Crystal record: NiTaC2 (Pnma)

The starting structure is that of TaNiB2 (Pnma), with B replaced by C.

Method
VASP relaxed the atoms and the lattice in PBE, with PBE PAW potentials (C, Ni_pv, Ta_pv), a 520 eV cutoff, Gaussian smearing of 0.1 eV and 4×10×4 k-points along the computed cell's own vectors. The spins are collinear and spin–orbit coupling is left out, so no moment has an orbital part. An atom's moment is the part within a sphere round it, so the atoms' moments needn't add up to the cell's.

Computing times, on virtual CPUs of a shared server
Method | k-points | Work | Runs | Total CPU time
PBE (VASP) | 4×10×4 | 1 cell of 16 atoms, relaxed | 5 | 1.8 h
A total includes any relaxation, mostly from another method's geometry, and further runs for band edges, spin states, other properties or references, whose cells and meshes can differ.

The atoms moved far, or the cell changed much in shape, as it relaxed. So its bonds may not be those of the starting structure. The PBE formation energy is against the pure elements, each relaxed by the same method, and has no fitted corrections. In a test on known compounds, such values lay typically 0.05 eV per atom from measured enthalpies, and over 0.18 in one case of ten.

Structure
The crystal is orthorhombic (Pnma). Its 16-atom cell in extended XYZ format, in Å:
16
Lattice="7.9611 0 0 0 2.6303 0 0 0 7.3833" pbc="T T T"
C 1.054 0.658 1.105
C 6.907 1.973 6.279
C 5.034 0.658 2.587
C 2.927 1.973 4.796
C 2.58 0.658 4.081
C 1.4 1.973 0.39
C 6.561 0.658 6.993
C 5.381 1.973 3.302
Ni 3.16 1.973 6.756
Ni 7.141 1.973 4.319
Ni 4.801 0.658 0.627
Ni 0.82 0.658 3.064
Ta 1.033 0.658 5.735
Ta 6.928 1.973 1.648
Ta 5.014 0.658 5.34
Ta 2.947 1.973 2.043

Spin moments in μB, in the same order of atoms:
PBE: 0.00 0.00 0.00 0.00 0.00 0.00 0.00 0.00 0.00 0.00 0.00 0.00 0.00 0.00 0.00 0.00

Results
Net spin moment of the 16-atom cell: PBE gives 0.00 μB
Formation energy: PBE gives 0.298 eV/atom
Volume: PBE gives 9.66 Å³ per atom

In PBE the state given has no atom with a moment of 0.1 μB or more, and no gap or one of under 0.1 eV. Its spins started with sizes of 1.5 μB on Ni. The crystal was first relaxed from a start with parallel spins, and two other patterns of signs were then tried at that geometry. Both ended with much the same moments as the first. An order that wasn't tried may lie lower. The relaxation kept the symmetry of the atoms and their starting spins. Any distortions of under 0.02 Å were then averaged out.

As the formation energy is positive, the crystal is unstable against its elements in this method.